Relaxed structures: Sr2RuNbO6

In Sr2RuNbO6 at 1.5 GPa, every Sr atom was replaced by Ca or Ba. Each began in the structure of Sr2RuNbO6, and the atoms and the lattice relaxed at 1.5 GPa within its symmetry.

Sr2RuNbO6 (P4/mmm), at 1.5 GPa, spin-polarized, relaxed in PBEsol:
{"group": "P4/mmm", "cell": {"a": 5.591, "c": 3.942}, "sites": [["Nb", "1a", 0, 0, 0], ["O", "1b", 0, 0, 0.5], ["O", "1d", 0.5, 0.5, 0.5], ["O", "4j", 0.2467, 0.2467, 0], ["Ru", "1c", 0.5, 0.5, 0], ["Sr", "2e", 0, 0.5, 0.5]]}

Ca2RuNbO6 (P4/mmm), at 1.5 GPa, spin-polarized, relaxed in PBEsol:
{"group": "P4/mmm", "cell": {"a": 5.531, "c": 3.907}, "sites": [["Ca", "2e", 0, 0.5, 0.5], ["Nb", "1a", 0, 0, 0], ["O", "1b", 0, 0, 0.5], ["O", "1d", 0.5, 0.5, 0.5], ["O", "4j", 0.2477, 0.2477, 0], ["Ru", "1c", 0.5, 0.5, 0]]}

Ba2RuNbO6 (P4/mmm), at 1.5 GPa, spin-polarized, relaxed in PBEsol:
{"group": "P4/mmm", "cell": {"a": 5.682, "c": 4.001}, "sites": [["Ba", "2e", 0, 0.5, 0.5], ["Nb", "1a", 0, 0, 0], ["O", "1b", 0, 0, 0.5], ["O", "1d", 0.5, 0.5, 0.5], ["O", "4j", 0.2454, 0.2454, 0], ["Ru", "1c", 0.5, 0.5, 0]]}
